Relaxed structures: Ga5BP6

One point defect at a time was put into Ga5BP6: Ga-on-P antisite (site 3 of 6); B-on-Ga antisite (site 2 of 5); B interstitial. The perfect cell has 36 atoms. Its lattice was held, and the atoms relaxed.

Ga5BP6 (P3m1), relaxed in r2SCAN (VASP):
{"group": "P3m1", "cell": {"a": 3.741, "c": 18.631}, "sites": [["B", "1c", "2/3", "1/3", 0.3374], ["Ga", "1b", "1/3", "2/3", 0.1768], ["Ga", "1b", "1/3", "2/3", 0.4904], ["Ga", "1b", "1/3", "2/3", 0.8334], ["Ga", "1c", "2/3", "1/3", 0.0051], ["Ga", "1c", "2/3", "1/3", 0.6617], ["P", "1b", "1/3", "2/3", 0.3037], ["P", "1b", "1/3", "2/3", 0.6164], ["P", "1b", "1/3", "2/3", 0.9597], ["P", "1c", "2/3", "1/3", 0.1314], ["P", "1c", "2/3", "1/3", 0.444], ["P", "1c", "2/3", "1/3", 0.788]]}

Ga5BP6 (P3m1), relaxed in PBEsol (VASP):
{"group": "P3m1", "cell": {"a": 3.727, "c": 18.586}, "sites": [["B", "1c", "2/3", "1/3", 0.6631], ["Ga", "1b", "1/3", "2/3", 0.1665], ["Ga", "1b", "1/3", "2/3", 0.5098], ["Ga", "1b", "1/3", "2/3", 0.8227], ["Ga", "1c", "2/3", "1/3", 0.3383], ["Ga", "1c", "2/3", "1/3", 0.9946], ["P", "1b", "1/3", "2/3", 0.0402], ["P", "1b", "1/3", "2/3", 0.3839], ["P", "1b", "1/3", "2/3", 0.6958], ["P", "1c", "2/3", "1/3", 0.2121], ["P", "1c", "2/3", "1/3", 0.5564], ["P", "1c", "2/3", "1/3", 0.8684]]}

Ga5BP6 (P3m1), relaxed in PBEsol+D3(BJ) (GPAW):
{"group": "P3m1", "cell": {"a": 3.727, "c": 18.624}, "sites": [["B", "1b", "1/3", "2/3", 0.6632], ["Ga", "1b", "1/3", "2/3", 0.3383], ["Ga", "1b", "1/3", "2/3", 0.9942], ["Ga", "1c", "2/3", "1/3", 0.1664], ["Ga", "1c", "2/3", "1/3", 0.5101], ["Ga", "1c", "2/3", "1/3", 0.822], ["P", "1b", "1/3", "2/3", 0.2124], ["P", "1b", "1/3", "2/3", 0.5573], ["P", "1b", "1/3", "2/3", 0.8682], ["P", "1c", "2/3", "1/3", 0.0403], ["P", "1c", "2/3", "1/3", 0.3844], ["P", "1c", "2/3", "1/3", 0.6951]]}

A neutral Ga-on-P antisite (site 3 of 6) in Ga5BP6 (P3m1), 36-atom cell, relaxed in r2SCAN (VASP):
{"group": "P31m", "cell": {"a": 6.48, "c": 18.631}, "sites": [["B", "3c", 0, 0.3396, 0.6647], ["Ga", "1a", 0, 0, 0.1665], ["Ga", "1a", 0, 0, 0.3892], ["Ga", "1a", 0, 0, 0.514], ["Ga", "1a", 0, 0, 0.8229], ["Ga", "2b", "1/3", "2/3", 0.1633], ["Ga", "2b", "1/3", "2/3", 0.5106], ["Ga", "2b", "1/3", "2/3", 0.8242], ["Ga", "3c", 0, 0.3319, 0.9941], ["Ga", "3c", 0, 0.3347, 0.334], ["P", "1a", 0, 0, 0.0402], ["P", "1a", 0, 0, 0.6975], ["P", "2b", "1/3", "2/3", 0.038], ["P", "2b", "1/3", "2/3", 0.3835], ["P", "2b", "1/3", "2/3", 0.6984], ["P", "3c", 0, 0.3324, 0.8689], ["P", "3c", 0, 0.3345, 0.5591], ["P", "3c", 0, 0.337, 0.2091]]}

A neutral Ga-on-P antisite (site 3 of 6) in Ga5BP6 (P3m1), 36-atom cell, relaxed in PBEsol (VASP):
{"group": "P31m", "cell": {"a": 6.455, "c": 18.586}, "sites": [["B", "3c", 0, 0.3393, 0.6653], ["Ga", "1a", 0, 0, 0.1666], ["Ga", "1a", 0, 0, 0.3901], ["Ga", "1a", 0, 0, 0.5149], ["Ga", "1a", 0, 0, 0.8222], ["Ga", "2b", "1/3", "2/3", 0.1631], ["Ga", "2b", "1/3", "2/3", 0.5106], ["Ga", "2b", "1/3", "2/3", 0.8236], ["Ga", "3c", 0, 0.3317, 0.9937], ["Ga", "3c", 0, 0.334, 0.3341], ["P", "1a", 0, 0, 0.0403], ["P", "1a", 0, 0, 0.6967], ["P", "2b", "1/3", "2/3", 0.0378], ["P", "2b", "1/3", "2/3", 0.3837], ["P", "2b", "1/3", "2/3", 0.6979], ["P", "3c", 0, 0.3322, 0.8686], ["P", "3c", 0, 0.3348, 0.5596], ["P", "3c", 0, 0.3372, 0.2092]]}

A neutral Ga-on-P antisite (site 3 of 6) in Ga5BP6 (P3m1), 36-atom cell, relaxed in PBEsol+D3(BJ) (GPAW):
{"group": "P31m", "cell": {"a": 6.455, "c": 18.624}, "sites": [["B", "3c", 0, 0.3398, 0.6654], ["Ga", "1a", 0, 0, 0.1666], ["Ga", "1a", 0, 0, 0.3909], ["Ga", "1a", 0, 0, 0.5151], ["Ga", "1a", 0, 0, 0.8214], ["Ga", "2b", "1/3", "2/3", 0.1629], ["Ga", "2b", "1/3", "2/3", 0.5108], ["Ga", "2b", "1/3", "2/3", 0.823], ["Ga", "3c", 0, 0.3313, 0.9934], ["Ga", "3c", 0, 0.3322, 0.3343], ["P", "1a", 0, 0, 0.0406], ["P", "1a", 0, 0, 0.6959], ["P", "2b", "1/3", "2/3", 0.0378], ["P", "2b", "1/3", "2/3", 0.3841], ["P", "2b", "1/3", "2/3", 0.6972], ["P", "3c", 0, 0.3321, 0.8683], ["P", "3c", 0, 0.3353, 0.5604], ["P", "3c", 0, 0.3372, 0.2095]]}

A neutral B-on-Ga antisite (site 2 of 5) in Ga5BP6 (P3m1), 36-atom cell, relaxed in r2SCAN (VASP):
{"group": "P31m", "cell": {"a": 6.48, "c": 18.631}, "sites": [["B", "1a", 0, 0, 0.6634], ["B", "1a", 0, 0, 0.9964], ["B", "2b", "1/3", "2/3", 0.6653], ["Ga", "1a", 0, 0, 0.3396], ["Ga", "2b", "1/3", "2/3", 0.3346], ["Ga", "2b", "1/3", "2/3", 0.9946], ["Ga", "3c", 0, 0.665, 0.51], ["Ga", "3c", 0, 0.6749, 0.1621], ["Ga", "3c", 0, 0.6753, 0.8276], ["P", "1a", 0, 0, 0.2134], ["P", "1a", 0, 0, 0.556], ["P", "1a", 0, 0, 0.8845], ["P", "2b", "1/3", "2/3", 0.2063], ["P", "2b", "1/3", "2/3", 0.558], ["P", "2b", "1/3", "2/3", 0.8686], ["P", "3c", 0, 0.6639, 0.3828], ["P", "3c", 0, 0.6724, 0.6992], ["P", "3c", 0, 0.7046, 0.0341]]}

A neutral B-on-Ga antisite (site 2 of 5) in Ga5BP6 (P3m1), 36-atom cell, relaxed in PBEsol (VASP):
{"group": "P31m", "cell": {"a": 6.455, "c": 18.586}, "sites": [["B", "1a", 0, 0, 0.6638], ["B", "1a", 0, 0, 0.9961], ["B", "2b", "1/3", "2/3", 0.666], ["Ga", "1a", 0, 0, 0.3402], ["Ga", "2b", "1/3", "2/3", 0.3343], ["Ga", "2b", "1/3", "2/3", 0.9944], ["Ga", "3c", 0, 0.6647, 0.5103], ["Ga", "3c", 0, 0.6755, 0.1618], ["Ga", "3c", 0, 0.676, 0.8272], ["P", "1a", 0, 0, 0.214], ["P", "1a", 0, 0, 0.5564], ["P", "1a", 0, 0, 0.8849], ["P", "2b", "1/3", "2/3", 0.2061], ["P", "2b", "1/3", "2/3", 0.5587], ["P", "2b", "1/3", "2/3", 0.8684], ["P", "3c", 0, 0.6633, 0.3831], ["P", "3c", 0, 0.6723, 0.6988], ["P", "3c", 0, 0.7057, 0.0338]]}

A neutral B-on-Ga antisite (site 2 of 5) in Ga5BP6 (P3m1), 36-atom cell, relaxed in PBEsol+D3(BJ) (GPAW):
{"group": "P31m", "cell": {"a": 6.455, "c": 18.624}, "sites": [["B", "1a", 0, 0, 0.6637], ["B", "1a", 0, 0, 0.9958], ["B", "2b", "1/3", "2/3", 0.6665], ["Ga", "1a", 0, 0, 0.3408], ["Ga", "2b", "1/3", "2/3", 0.3337], ["Ga", "2b", "1/3", "2/3", 0.9945], ["Ga", "3c", 0, 0.6642, 0.5106], ["Ga", "3c", 0, 0.6762, 0.1611], ["Ga", "3c", 0, 0.6772, 0.8268], ["P", "1a", 0, 0, 0.2146], ["P", "1a", 0, 0, 0.557], ["P", "1a", 0, 0, 0.8857], ["P", "2b", "1/3", "2/3", 0.2057], ["P", "2b", "1/3", "2/3", 0.5599], ["P", "2b", "1/3", "2/3", 0.8684], ["P", "3c", 0, 0.6624, 0.3834], ["P", "3c", 0, 0.6723, 0.6985], ["P", "3c", 0, 0.7075, 0.0333]]}
